Relaxed structures: HfZrTiN3

In HfZrTiN3, one Hf atom in 8 (site 1 of 2) was replaced by Sn or Ta. All runs used one cell of 48 atoms, in which the atoms and the lattice relaxed.

HfZrTiN3 (P-6m2), relaxed in BEEF-vdW (VASP):
{"group": "P-6m2", "cell": {"a": 3.107, "c": 16.119}, "sites": [["Hf", "1a", 0, 0, 0], ["Hf", "1f", "2/3", "1/3", 0.5], ["N", "2h", "1/3", "2/3", 0.0841], ["N", "2h", "1/3", "2/3", 0.242], ["N", "2h", "1/3", "2/3", 0.4157], ["Ti", "2i", "2/3", "1/3", 0.1634], ["Zr", "2g", 0, 0, 0.3279]]}

HfZrTiN3 (P-6m2), relaxed in r2SCAN+SOC (our DFT code):
{"group": "P-6m2", "cell": {"a": 3.093, "c": 16.041}, "sites": [["Hf", "1a", 0, 0, 0], ["Hf", "1f", "2/3", "1/3", 0.5], ["N", "2h", "1/3", "2/3", 0.0842], ["N", "2h", "1/3", "2/3", 0.2419], ["N", "2h", "1/3", "2/3", 0.4156], ["Ti", "2i", "2/3", "1/3", 0.1634], ["Zr", "2g", 0, 0, 0.3279]]}

HfZrTiN3 (P-6m2), relaxed in HSE06 (our DFT code):
{"group": "P-6m2", "cell": {"a": 3.085, "c": 15.942}, "sites": [["Hf", "1a", 0, 0, 0], ["Hf", "1d", "1/3", "2/3", 0.5], ["N", "2i", "2/3", "1/3", 0.0848], ["N", "2i", "2/3", "1/3", 0.2419], ["N", "2i", "2/3", "1/3", 0.415], ["Ti", "2h", "1/3", "2/3", 0.1636], ["Zr", "2g", 0, 0, 0.3278]]}

Sn substituting for Hf (site 1 of 2) in HfZrTiN3 (P-6m2), 1 in 8, relaxed in r2SCAN (our DFT code):
{"group": "P-6m2", "cell": {"a": 6.19, "c": 16.143}, "sites": [["Hf", "1d", "1/3", "2/3", 0.5], ["Hf", "3j", 0.1683, 0.3367, 0], ["Hf", "3k", 0.3331, 0.1665, 0.5], ["N", "2g", 0, 0, 0.0844], ["N", "2g", 0, 0, 0.243], ["N", "2g", 0, 0, 0.4158], ["N", "6n", 0.0002, 0.5001, 0.2436], ["N", "6n", 0.007, 0.5035, 0.0881], ["N", "6n", 0.5003, 0.0006, 0.416], ["Sn", "1e", "2/3", "1/3", 0], ["Ti", "2h", "1/3", "2/3", 0.1678], ["Ti", "6n", 0.3316, 0.1658, 0.1662], ["Zr", "2i", "2/3", "1/3", 0.3284], ["Zr", "6n", 0.1668, 0.3336, 0.3287]]}

Sn substituting for Hf (site 1 of 2) in HfZrTiN3 (P-6m2), 1 in 8, relaxed in PBEsol (our DFT code):
{"group": "P-6m2", "cell": {"a": 6.154, "c": 16.013}, "sites": [["Hf", "1d", "1/3", "2/3", 0.5], ["Hf", "3j", 0.1682, 0.3363, 0], ["Hf", "3k", 0.3331, 0.1666, 0.5], ["N", "2g", 0, 0, 0.0848], ["N", "2g", 0, 0, 0.2428], ["N", "2g", 0, 0, 0.4155], ["N", "6n", 0.0077, 0.5038, 0.0886], ["N", "6n", 0.5, 0, 0.2433], ["N", "6n", 0.5003, 0.0005, 0.4157], ["Sn", "1e", "2/3", "1/3", 0], ["Ti", "2h", "1/3", "2/3", 0.1679], ["Ti", "6n", 0.3317, 0.1658, 0.1661], ["Zr", "2i", "2/3", "1/3", 0.3282], ["Zr", "6n", 0.1667, 0.3335, 0.3285]]}

Sn substituting for Hf (site 1 of 2) in HfZrTiN3 (P-6m2), 1 in 8, relaxed in BEEF-vdW (VASP):
{"group": "P-6m2", "cell": {"a": 6.224, "c": 16.228}, "sites": [["Hf", "1d", "1/3", "2/3", 0.5], ["Hf", "3j", 0.1685, 0.3371, 0], ["Hf", "3k", 0.333, 0.1665, 0.5], ["N", "2g", 0, 0, 0.0842], ["N", "2g", 0, 0, 0.2432], ["N", "2g", 0, 0, 0.416], ["N", "6n", 0.0143, 0.5071, 0.089], ["N", "6n", 0.5002, 0.0004, 0.4163], ["N", "6n", 0.5004, 0.0008, 0.2443], ["Sn", "1e", "2/3", "1/3", 0], ["Ti", "2h", "1/3", "2/3", 0.168], ["Ti", "6n", 0.332, 0.166, 0.1663], ["Zr", "2i", "2/3", "1/3", 0.3288], ["Zr", "6n", 0.1668, 0.3335, 0.3287]]}

Sn substituting for Hf (site 1 of 2) in HfZrTiN3 (P-6m2), 1 in 8, relaxed in r2SCAN+SOC (our DFT code):
{"group": "P-6m2", "cell": {"a": 6.189, "c": 16.138}, "sites": [["Hf", "1d", "1/3", "2/3", 0.5], ["Hf", "3j", 0.1684, 0.3367, 0], ["Hf", "3k", 0.333, 0.1665, 0.5], ["N", "2g", 0, 0, 0.0844], ["N", "2g", 0, 0, 0.243], ["N", "2g", 0, 0, 0.4158], ["N", "6n", 0.0001, 0.5001, 0.2435], ["N", "6n", 0.0071, 0.5035, 0.088], ["N", "6n", 0.5003, 0.0006, 0.416], ["Sn", "1e", "2/3", "1/3", 0], ["Ti", "2h", "1/3", "2/3", 0.1677], ["Ti", "6n", 0.3316, 0.1658, 0.1662], ["Zr", "2i", "2/3", "1/3", 0.3283], ["Zr", "6n", 0.1668, 0.3336, 0.3287]]}

Sn substituting for Hf (site 1 of 2) in HfZrTiN3 (P-6m2), 1 in 8, relaxed in HSE06 (our DFT code):
{"group": "P-6m2", "cell": {"a": 6.17, "c": 16.035}, "sites": [["Hf", "1d", "1/3", "2/3", 0.5], ["Hf", "3j", 0.1685, 0.3369, 0], ["Hf", "3k", 0.3329, 0.1665, 0.5], ["N", "2g", 0, 0, 0.085], ["N", "2g", 0, 0, 0.2431], ["N", "2g", 0, 0, 0.4152], ["N", "6n", 0.0004, 0.5002, 0.2434], ["N", "6n", 0.0046, 0.5023, 0.0882], ["N", "6n", 0.5004, 0.0008, 0.4154], ["Sn", "1e", "2/3", "1/3", 0], ["Ti", "2h", "1/3", "2/3", 0.1681], ["Ti", "6n", 0.3313, 0.1656, 0.1664], ["Zr", "2i", "2/3", "1/3", 0.328], ["Zr", "6n", 0.1669, 0.3337, 0.3285]]}

Ta substituting for Hf (site 1 of 2) in HfZrTiN3 (P-6m2), 1 in 8, relaxed in r2SCAN (our DFT code):
{"group": "P-6m2", "cell": {"a": 6.174, "c": 16.043}, "sites": [["Hf", "1d", "1/3", "2/3", 0.5], ["Hf", "3j", 0.1659, 0.3318, 0], ["Hf", "3k", 0.3331, 0.1665, 0.5], ["N", "2g", 0, 0, 0.0844], ["N", "2g", 0, 0, 0.2414], ["N", "2g", 0, 0, 0.4155], ["N", "6n", 0.0006, 0.5003, 0.2413], ["N", "6n", 0.5001, 0.0003, 0.4154], ["N", "6n", 0.5032, 0.0064, 0.0834], ["Ta", "1e", "2/3", "1/3", 0], ["Ti", "2h", "1/3", "2/3", 0.1631], ["Ti", "6n", 0.333, 0.1665, 0.1634], ["Zr", "2i", "2/3", "1/3", 0.3278], ["Zr", "6n", 0.1667, 0.3334, 0.3277]]}

Ta substituting for Hf (site 1 of 2) in HfZrTiN3 (P-6m2), 1 in 8, relaxed in PBEsol (our DFT code):
{"group": "P-6m2", "cell": {"a": 6.138, "c": 15.911}, "sites": [["Hf", "1d", "1/3", "2/3", 0.5], ["Hf", "3j", 0.166, 0.3319, 0], ["Hf", "3k", 0.3331, 0.1666, 0.5], ["N", "2g", 0, 0, 0.0847], ["N", "2g", 0, 0, 0.2412], ["N", "2g", 0, 0, 0.4151], ["N", "6n", 0.0007, 0.5004, 0.2411], ["N", "6n", 0.5001, 0.0002, 0.415], ["N", "6n", 0.5032, 0.0065, 0.0836], ["Ta", "1e", "2/3", "1/3", 0], ["Ti", "2h", "1/3", "2/3", 0.163], ["Ti", "6n", 0.3332, 0.1666, 0.1634], ["Zr", "2i", "2/3", "1/3", 0.3276], ["Zr", "6n", 0.1667, 0.3334, 0.3275]]}

Ta substituting for Hf (site 1 of 2) in HfZrTiN3 (P-6m2), 1 in 8, relaxed in BEEF-vdW (VASP):
{"group": "P-6m2", "cell": {"a": 6.201, "c": 16.122}, "sites": [["Hf", "1d", "1/3", "2/3", 0.5], ["Hf", "3j", 0.1659, 0.3318, 0], ["Hf", "3k", 0.3331, 0.1666, 0.5], ["N", "2g", 0, 0, 0.0842], ["N", "2g", 0, 0, 0.2416], ["N", "2g", 0, 0, 0.4156], ["N", "6n", 0.0006, 0.5003, 0.2415], ["N", "6n", 0.5001, 0.0002, 0.4156], ["N", "6n", 0.5028, 0.0055, 0.0833], ["Ta", "1e", "2/3", "1/3", 0], ["Ti", "2h", "1/3", "2/3", 0.1632], ["Ti", "6n", 0.3331, 0.1666, 0.1635], ["Zr", "2i", "2/3", "1/3", 0.3279], ["Zr", "6n", 0.1667, 0.3333, 0.3278]]}

Ta substituting for Hf (site 1 of 2) in HfZrTiN3 (P-6m2), 1 in 8, relaxed in r2SCAN+SOC (our DFT code):
{"group": "P-6m2", "cell": {"a": 6.173, "c": 16.04}, "sites": [["Hf", "1d", "1/3", "2/3", 0.5], ["Hf", "3j", 0.1659, 0.3318, 0], ["Hf", "3k", 0.3331, 0.1665, 0.5], ["N", "2g", 0, 0, 0.0843], ["N", "2g", 0, 0, 0.2414], ["N", "2g", 0, 0, 0.4155], ["N", "6n", 0.0006, 0.5003, 0.2413], ["N", "6n", 0.5001, 0.0003, 0.4155], ["N", "6n", 0.5032, 0.0064, 0.0834], ["Ta", "1e", "2/3", "1/3", 0], ["Ti", "2h", "1/3", "2/3", 0.1631], ["Ti", "6n", 0.333, 0.1665, 0.1634], ["Zr", "2i", "2/3", "1/3", 0.3278], ["Zr", "6n", 0.1667, 0.3334, 0.3277]]}

Ta substituting for Hf (site 1 of 2) in HfZrTiN3 (P-6m2), 1 in 8, relaxed in HSE06 (our DFT code):
{"group": "P-6m2", "cell": {"a": 6.157, "c": 15.937}, "sites": [["Hf", "1d", "1/3", "2/3", 0.5], ["Hf", "3j", 0.1659, 0.3318, 0], ["Hf", "3k", 0.3331, 0.1665, 0.5], ["N", "2g", 0, 0, 0.0849], ["N", "2g", 0, 0, 0.2413], ["N", "2g", 0, 0, 0.415], ["N", "6n", 0.0006, 0.5003, 0.2412], ["N", "6n", 0.5001, 0.0003, 0.415], ["N", "6n", 0.5033, 0.0066, 0.0838], ["Ta", "1e", "2/3", "1/3", 0], ["Ti", "2h", "1/3", "2/3", 0.1633], ["Ti", "6n", 0.3329, 0.1665, 0.1636], ["Zr", "2i", "2/3", "1/3", 0.3276], ["Zr", "6n", 0.1666, 0.3332, 0.3276]]}
